Relaxed structures: Y2Si2O7

In Y2Si2O7, a fraction x of the Y atoms was replaced by In. Every composition used one cell of 11 atoms with 2 of these sites, and the atoms and the lattice relaxed.

YInSi2O7 (C2), relaxed in PBEsol (VASP):
{"group": "C2", "cell": {"a": 6.752, "b": 8.779, "c": 4.723, "beta": 101.58}, "sites": [["In", "2a", 0, 0.3123, 0], ["O", "2b", 0, 0.9703, 0.5], ["O", "4c", 0.1153, 0.505, 0.2831], ["O", "4c", 0.2237, 0.1559, 0.2246], ["O", "4c", 0.249, 0.8491, 0.2158], ["Si", "4c", 0.2204, 0.9988, 0.4126], ["Y", "2a", 0, 0.6998, 0]]}
